Relaxed structures: In2GaPAs2

Films of In2GaPAs2 with (010) faces were cut to different thicknesses. Each has the bulk's composition, and bare surfaces. Indices refer to the conventional cell of the ordered crystal (Cm). The in-plane lattice was held at the bulk's, and all atoms relaxed.

The (010) surface of In2GaPAs2 (Cm), 4.2 Å film, relaxed in PBEsol (VASP):
12
Lattice="12.4375 0 0 -0.0144 5.8813 0 0 0 15.0763" pbc="T T F"
As 6.364 2.644 6.198
As 2.041 2.865 6.157
P 10.233 2.648 6.388
In 4.133 1.681 7.179
Ga 8.319 1.686 7.294
In 12.408 1.709 7.26
Ga 2.093 4.627 7.782
In 6.182 4.649 7.816
In 10.345 4.622 7.898
P 4.007 5.589 8.688
As 0.138 5.585 8.878
As 8.253 5.806 8.919

The (010) surface of In2GaPAs2 (Cm), 6.2 Å film, relaxed in PBEsol (VASP):
18
Lattice="12.4375 0 0 -0.0144 5.8813 0 0 0 17.1527" pbc="T T F"
As 6.335 2.906 6.197
P 10.224 2.89 6.29
As 2.08 3.115 6.303
In 4.158 1.619 6.862
Ga 8.325 1.726 6.917
In 12.378 1.709 6.851
In 10.317 4.109 8.576
Ga 2.123 4.154 8.576
In 6.179 4.153 8.576
As 0.079 5.593 8.576
P 4.045 5.597 8.576
As 8.271 5.805 8.576
Ga 8.325 1.726 10.236
In 4.158 1.619 10.291
In 12.378 1.709 10.302
P 10.224 2.89 10.863
As 2.08 3.115 10.85
As 6.335 2.906 10.956

The (010) surface of In2GaPAs2 (Cm), 8.3 Å film, relaxed in PBEsol (VASP):
24
Lattice="12.4375 0 0 -0.0144 5.8813 0 0 0 19.229" pbc="T T F"
As 6.354 2.883 6.178
P 10.211 2.881 6.293
As 2.079 3.116 6.252
In 4.158 1.704 6.984
Ga 8.327 1.763 7.049
In 12.38 1.781 6.962
Ga 2.114 4.296 8.414
In 6.19 4.275 8.428
In 10.311 4.204 8.472
As 0.07 5.664 8.616
P 4.043 5.664 8.614
As 8.278 5.878 8.711
As 2.067 2.937 10.518
As 6.296 2.724 10.613
P 10.269 2.724 10.615
In 4.1 1.264 10.757
In 12.416 1.334 10.801
Ga 8.34 1.355 10.815
In 10.37 4.644 12.245
Ga 2.102 4.703 12.18
In 6.154 4.722 12.267
P 3.985 5.822 12.936
As 8.305 0.176 12.976
As 0.128 5.823 13.051
